Computed properties of Ga3Sc2In2N7 (I4/mmm)

Ga3Sc2In2N7 was built from Y3Sc2In2N7 (I4/mmm; itself made from ScN by substitution) by replacing Y by Ga.

Method
Structure relaxed by r2SCAN in the program VASP. Also run on that structure: the hybrid HSE06 (VASP). Relaxed separately: PBEsol (VASP).

Computing times, on virtual CPUs of a shared Intel Xeon server
Method | k-points | One run
r2SCAN (VASP) | 9×9×9 | 3.2 min on 12 CPUs
PBEsol (VASP) | 9×9×9 | 2.2 min on 8 CPUs
HSE06 (VASP) | 5×5×5 | 2 h on 16 CPUs
One run is the wall time to compute the 14-atom cell from scratch, at fixed geometry with those k-points, plus any analysis of its bands, orbitals and charges, which differs between methods.

A machine-learned potential finds that this structure, once disturbed, distorts and gains at least 33 meV per atom.

Properties
Property | Method and value
Band gap (eV) | r2SCAN gives 1.08, HSE06 gives 1.83, PBEsol gives 0.60
Formation energy (eV/atom) | r2SCAN gives −0.643, PBEsol gives −0.575
Volume per atom (Å³) | r2SCAN gives 11.09, PBEsol gives 10.98
Harmonic-mean electron mass (m_e) | r2SCAN gives 0.373, PBEsol gives 0.306
Harmonic-mean hole mass (m_e) | r2SCAN gives 0.48, PBEsol gives 0.46

In r2SCAN the gap is indirect; the valence edge is mainly N p; the conduction edge is mainly Sc d.

Stability
At 0 K, the machine-learned potential PET-OMat-S finds it unstable, with imaginary vibration at the zone centre (down to 179i cm⁻¹).

Structure
The crystal is tetragonal, I4/mmm (No. 139), with a = 3.186 Å, c = 30.588 Å. Its sites are N 4e (0, 0, 0.2814), 4e (0, 0, 0.1495), 4e (0, 0, 0.4289), 2a (0, 0, 0); Sc 4e (0, 0, 0.3510); Ga 4e (0, 0, 0.2169), 2b (0, 0, 1/2); In 4e (0, 0, 0.0722). Sc has 6 N at 2.13 to 2.38 Å; In has 6 N at 2.21 to 2.36 Å; Ga has 6 N at 1.97 to 2.25 Å.